Relaxed structures: Mo4SeTe7

A uniaxial stress strained Mo4SeTe7 along [1-100]. Positive strain is tensile. The atoms and the rest of the lattice relaxed, so that the only stress is the imposed one.

Mo4SeTe7 (P3m1), relaxed in rev-vdW-DF2 (Quantum ESPRESSO):
{"group": "P3m1", "cell": {"a": 3.518, "c": 27.962}, "sites": [["Mo", "1a", 0, 0, 0.3772], ["Mo", "1a", 0, 0, 0.8706], ["Mo", "1c", "2/3", "1/3", 0.1239], ["Mo", "1c", "2/3", "1/3", 0.6314], ["Se", "1a", 0, 0, 0.6882], ["Te", "1a", 0, 0, 0.0584], ["Te", "1a", 0, 0, 0.1892], ["Te", "1a", 0, 0, 0.5655], ["Te", "1c", "2/3", "1/3", 0.3118], ["Te", "1c", "2/3", "1/3", 0.4426], ["Te", "1c", "2/3", "1/3", 0.8052], ["Te", "1c", "2/3", "1/3", 0.936]]}

Mo4SeTe7 (P3m1), -1% uniaxial strain along [1-100], relaxed in rev-vdW-DF2 (Quantum ESPRESSO):
{"group": "Cm", "cell": {"a": 6.031, "b": 3.526, "c": 28.011, "beta": 90.0}, "sites": [["Mo", "2a", 0.1666, 0.5, 0.1294], ["Mo", "2a", 0.1669, 0.5, 0.6228], ["Mo", "2a", 0.3332, 0, 0.8761], ["Mo", "2a", 0.3333, 0, 0.3686], ["Se", "2a", 0.1676, 0.5, 0.3117], ["Te", "2a", 0.1676, 0.5, 0.8107], ["Te", "2a", 0.1676, 0.5, 0.9417], ["Te", "2a", 0.1677, 0.5, 0.4346], ["Te", "2a", 0.3322, 0, 0.0639], ["Te", "2a", 0.3322, 0, 0.1949], ["Te", "2a", 0.3325, 0, 0.5573], ["Te", "2a", 0.3325, 0, 0.6883]]}

Mo4SeTe7 (P3m1), -1% uniaxial strain along [1-100], relaxed in LDA (CP2K):
{"group": "Cm", "cell": {"a": 5.972, "b": 3.491, "c": 27.584, "beta": 90.0}, "sites": [["Mo", "2a", 0.1666, 0.5, 0.8701], ["Mo", "2a", 0.1668, 0.5, 0.3774], ["Mo", "2a", 0.3333, 0, 0.1237], ["Mo", "2a", 0.3335, 0, 0.632], ["Se", "2a", 0.1678, 0.5, 0.689], ["Te", "2a", 0.1676, 0.5, 0.058], ["Te", "2a", 0.1677, 0.5, 0.1893], ["Te", "2a", 0.1678, 0.5, 0.5657], ["Te", "2a", 0.3321, 0, 0.8044], ["Te", "2a", 0.3322, 0, 0.9357], ["Te", "2a", 0.3323, 0, 0.3117], ["Te", "2a", 0.3324, 0, 0.4431]]}

Mo4SeTe7 (P3m1), -0.5% uniaxial strain along [1-100], relaxed in rev-vdW-DF2 (Quantum ESPRESSO):
{"group": "Cm", "cell": {"a": 6.062, "b": 3.522, "c": 27.983, "beta": 90.0}, "sites": [["Mo", "2a", 0.1667, 0.5, 0.8706], ["Mo", "2a", 0.1667, 0.5, 0.3772], ["Mo", "2a", 0.3333, 0, 0.1239], ["Mo", "2a", 0.3334, 0, 0.6314], ["Se", "2a", 0.1672, 0.5, 0.6882], ["Te", "2a", 0.1671, 0.5, 0.0584], ["Te", "2a", 0.1671, 0.5, 0.1893], ["Te", "2a", 0.1673, 0.5, 0.5655], ["Te", "2a", 0.3328, 0, 0.3117], ["Te", "2a", 0.3328, 0, 0.8051], ["Te", "2a", 0.3328, 0, 0.936], ["Te", "2a", 0.3328, 0, 0.4427]]}

Mo4SeTe7 (P3m1), -0.5% uniaxial strain along [1-100], relaxed in LDA (CP2K):
{"group": "Cm", "cell": {"a": 6.002, "b": 3.487, "c": 27.554, "beta": 90.0}, "sites": [["Mo", "2a", 0.1666, 0.5, 0.1299], ["Mo", "2a", 0.1666, 0.5, 0.6226], ["Mo", "2a", 0.3333, 0, 0.8763], ["Mo", "2a", 0.3335, 0, 0.368], ["Se", "2a", 0.1673, 0.5, 0.311], ["Te", "2a", 0.1671, 0.5, 0.942], ["Te", "2a", 0.1671, 0.5, 0.8107], ["Te", "2a", 0.1673, 0.5, 0.4342], ["Te", "2a", 0.3328, 0, 0.0643], ["Te", "2a", 0.3328, 0, 0.1956], ["Te", "2a", 0.3328, 0, 0.557], ["Te", "2a", 0.3328, 0, 0.6883]]}

Mo4SeTe7 (P3m1), +0.5% uniaxial strain along [1-100], relaxed in rev-vdW-DF2 (Quantum ESPRESSO):
{"group": "Cm", "cell": {"a": 6.122, "b": 3.514, "c": 27.932, "beta": 90.0}, "sites": [["Mo", "2a", 0.1666, 0.5, 0.1239], ["Mo", "2a", 0.1669, 0.5, 0.6314], ["Mo", "2a", 0.3329, 0, 0.8706], ["Mo", "2a", 0.3335, 0, 0.3773], ["Se", "2a", 0.334, 0, 0.6882], ["Te", "2a", 0.1658, 0.5, 0.9359], ["Te", "2a", 0.1658, 0.5, 0.8052], ["Te", "2a", 0.1663, 0.5, 0.3118], ["Te", "2a", 0.1664, 0.5, 0.4426], ["Te", "2a", 0.3338, 0, 0.0585], ["Te", "2a", 0.3339, 0, 0.1892], ["Te", "2a", 0.3341, 0, 0.5655]]}

Mo4SeTe7 (P3m1), +0.5% uniaxial strain along [1-100], relaxed in LDA (CP2K):
{"group": "Cm", "cell": {"a": 6.063, "b": 3.479, "c": 27.497, "beta": 90.0}, "sites": [["Mo", "2a", 0.1666, 0.5, 0.1237], ["Mo", "2a", 0.1668, 0.5, 0.632], ["Mo", "2a", 0.3332, 0, 0.8701], ["Mo", "2a", 0.3334, 0, 0.3774], ["Se", "2a", 0.3339, 0, 0.6889], ["Te", "2a", 0.166, 0.5, 0.9356], ["Te", "2a", 0.166, 0.5, 0.8044], ["Te", "2a", 0.1663, 0.5, 0.443], ["Te", "2a", 0.1663, 0.5, 0.3118], ["Te", "2a", 0.3338, 0, 0.058], ["Te", "2a", 0.3338, 0, 0.1893], ["Te", "2a", 0.3339, 0, 0.5658]]}

Mo4SeTe7 (P3m1), +1% uniaxial strain along [1-100], relaxed in rev-vdW-DF2 (Quantum ESPRESSO):
{"group": "Cm", "cell": {"a": 6.153, "b": 3.509, "c": 27.88, "beta": 90.0}, "sites": [["Mo", "2a", 0.1665, 0.5, 0.8761], ["Mo", "2a", 0.1673, 0.5, 0.3686], ["Mo", "2a", 0.3331, 0, 0.1293], ["Mo", "2a", 0.3333, 0, 0.6228], ["Se", "2a", 0.3347, 0, 0.3118], ["Te", "2a", 0.1654, 0.5, 0.064], ["Te", "2a", 0.1654, 0.5, 0.1948], ["Te", "2a", 0.1657, 0.5, 0.5574], ["Te", "2a", 0.1657, 0.5, 0.6883], ["Te", "2a", 0.3341, 0, 0.8108], ["Te", "2a", 0.3341, 0, 0.9416], ["Te", "2a", 0.3348, 0, 0.4345]]}

Mo4SeTe7 (P3m1), +1% uniaxial strain along [1-100], relaxed in LDA (CP2K):
{"group": "Cm", "cell": {"a": 6.093, "b": 3.475, "c": 27.457, "beta": 90.01}, "sites": [["Mo", "2a", 0.1665, 0.5, 0.8763], ["Mo", "2a", 0.1672, 0.5, 0.368], ["Mo", "2a", 0.3332, 0, 0.1299], ["Mo", "2a", 0.3332, 0, 0.6226], ["Se", "2a", 0.3346, 0, 0.311], ["Te", "2a", 0.1655, 0.5, 0.0644], ["Te", "2a", 0.1656, 0.5, 0.1955], ["Te", "2a", 0.1657, 0.5, 0.5571], ["Te", "2a", 0.1657, 0.5, 0.6883], ["Te", "2a", 0.3341, 0, 0.8108], ["Te", "2a", 0.3341, 0, 0.942], ["Te", "2a", 0.3347, 0, 0.4342]]}

Mo4SeTe7 (P3m1), +1% uniaxial strain along [1-100], other dimensions held, relaxed in rev-vdW-DF2 (Quantum ESPRESSO):
{"group": "Cm", "cell": {"a": 6.153, "b": 3.517, "c": 27.94, "beta": 90.0}, "sites": [["Mo", "2a", 0.1667, 0.5, 0.8761], ["Mo", "2a", 0.1669, 0.5, 0.3686], ["Mo", "2a", 0.3332, 0, 0.6228], ["Mo", "2a", 0.3333, 0, 0.1294], ["Se", "2a", 0.3342, 0, 0.312], ["Te", "2a", 0.1657, 0.5, 0.5576], ["Te", "2a", 0.1657, 0.5, 0.6881], ["Te", "2a", 0.1658, 0.5, 0.0642], ["Te", "2a", 0.1658, 0.5, 0.1947], ["Te", "2a", 0.3342, 0, 0.9414], ["Te", "2a", 0.3342, 0, 0.8109], ["Te", "2a", 0.3343, 0, 0.4344]]}

Mo4SeTe7 (P3m1), +1% uniaxial strain along [1-100], other dimensions held, relaxed in LDA (CP2K):
{"group": "Cm", "cell": {"a": 6.093, "b": 3.483, "c": 27.521, "beta": 90.0}, "sites": [["Mo", "2a", 0.1666, 0.5, 0.8763], ["Mo", "2a", 0.1669, 0.5, 0.3681], ["Mo", "2a", 0.3333, 0, 0.6226], ["Mo", "2a", 0.3334, 0, 0.1299], ["Se", "2a", 0.3343, 0, 0.3113], ["Te", "2a", 0.1658, 0.5, 0.6881], ["Te", "2a", 0.1658, 0.5, 0.5572], ["Te", "2a", 0.1658, 0.5, 0.1954], ["Te", "2a", 0.1659, 0.5, 0.0645], ["Te", "2a", 0.334, 0, 0.9418], ["Te", "2a", 0.3341, 0, 0.8109], ["Te", "2a", 0.3343, 0, 0.434]]}
